Relaxed structures: SnGeSeTe

In SnGeSeTe, one Sn atom in 7 was replaced by In or Au. All runs used one cell of 28 atoms, in which the atoms and the lattice relaxed.

In substituting for Sn in SnGeSeTe (R3m), 1 in 7, relaxed in PBEsol (GPAW):
{"group": "R3", "cell": {"a": 11.043, "c": 20.641}, "sites": [["Ge", "3a", 0, 0, 0.5344], ["Ge", "9b", 0.0459, 0.2372, 0.2009], ["Ge", "9b", 0.1424, 0.7138, 0.5345], ["In", "3a", 0, 0, 0.0452], ["Se", "3a", 0, 0, 0.7867], ["Se", "9b", 0.0481, 0.2392, 0.4536], ["Se", "9b", 0.1426, 0.7136, 0.7873], ["Sn", "9b", 0.0491, 0.2388, 0.712], ["Sn", "9b", 0.1431, 0.7152, 0.045], ["Te", "3a", 0, 0, 0.2761], ["Te", "9b", 0.0475, 0.2368, 0.9434], ["Te", "9b", 0.1432, 0.7151, 0.2758]]}

Au substituting for Sn in SnGeSeTe (R3m), 1 in 7, relaxed in PBEsol (GPAW):
{"group": "R3", "cell": {"a": 10.916, "c": 21.195}, "sites": [["Au", "3a", 0, 0, 0.9136], ["Ge", "3a", 0, 0, 0.466], ["Ge", "9b", 0.0466, 0.8101, 0.1315], ["Ge", "9b", 0.1337, 0.429, 0.4645], ["Se", "3a", 0, 0, 0.2171], ["Se", "9b", 0.0499, 0.8016, 0.8835], ["Se", "9b", 0.1422, 0.4281, 0.2163], ["Sn", "9b", 0.0485, 0.8096, 0.6226], ["Sn", "9b", 0.1433, 0.4274, 0.956], ["Te", "3a", 0, 0, 0.7262], ["Te", "9b", 0.0489, 0.8098, 0.394], ["Te", "9b", 0.1469, 0.4332, 0.724]]}
